ZrV2S2Se4 (C2/m)

ZrV2S2Se4 was derived from ZrSn2S2Se4 (C2/m; itself made from SnSe2 by substitution) by replacing Sn by V.

r2SCAN+rVV10: meta-GGA DFT, gave the structure
HSE06: hybrid DFT, at the r2SCAN+rVV10 geometry
rVV10: plane-wave DFT, relaxed for itself

Computing times, on virtual CPUs of a shared AMD EPYC server
Method | k-points | One run
r2SCAN+rVV10 | 9×9×4 | 85 s on 4 CPUs
rVV10 | 9×9×4 | 76 s on 2 CPUs
r2SCAN+rVV10 (second run) | 9×9×4 | 84 s on 2 CPUs
HSE06 | 9×9×4 | 6.2 min on 16 CPUs
PBEsol+DMFT (w2dynamics) | 10×10×4 | not given
One run is the wall time to compute the 9-atom cell from scratch, at fixed geometry with those k-points, plus any analysis of its bands, orbitals and charges, which differs between methods. DMFT's k-points and times are for primitive cells, which can have fewer atoms, and one run covers its bands and all the iterations of its loop.

r2SCAN+rVV10 tends to overstate a metal's moments. The formation energy's elemental references include the S8 molecule. HSE06 tends to make a metal's bands too wide and its moments too large, so a GGA is often nearer to measurement. The density of states is a broadened average over interpolated bands, and can be 20% or more from the value at the Fermi level itself. The spins were started parallel, and another order may lie lower.

Property | Method and value
Formation energy (eV/atom) | r2SCAN+rVV10 gives −1.134, rVV10 gives −0.939
Spin moment per atom (μB) | r2SCAN+rVV10 gives 0.24, HSE06 gives 0.24, rVV10 gives 0.23
Volume per atom (Å³) | r2SCAN+rVV10 gives 21.19, rVV10 gives 21.63
Density of states at E_F (states/eV per atom) | r2SCAN+rVV10 gives 0.43, HSE06 gives 0.17, rVV10 gives 0.51
Highest phonon at Γ (cm⁻¹) | r2SCAN+rVV10 gives 363, rVV10 gives 349

It has no band gap in r2SCAN+rVV10, and the states at the Fermi level are mainly V d. It has none in HSE06 either. Dynamical mean-field theory (PBEsol+DMFT in w2dynamics; U = 4.9 eV and J = 0.64 eV on V d; a static U of 3 eV on S p and 3 eV on Se p) describes the paramagnet at 600 K. Such results depend on U and J, and some true Mott insulators stay metals. The paramagnet is a metal whose quasiparticles are damped, so its mass enhancement is rough. It has a mass enhancement of 1.6 and unscreened d moments of up to 0.8 μB.

At 0 K, r2SCAN+rVV10 finds no imaginary vibration at the zone centre.

The crystal is monoclinic (C2/m). Its primitive cell in extended XYZ format, in Å:
9
Lattice="0 -3.4784 0 -6.8055 1.7392 0.046 2.5828 0 -8.0755" pbc="T T T"
S -2.308 -1.739 -7.89
S -1.915 0 -0.139
Se 0.411 -1.739 -2.257
Se -3.12 -1.739 -2.796
Se -1.103 0 -5.234
Se -4.634 0 -5.772
Zr 1.291 0 -4.038
V -3.956 0 -1.166
V -0.266 -1.739 -6.863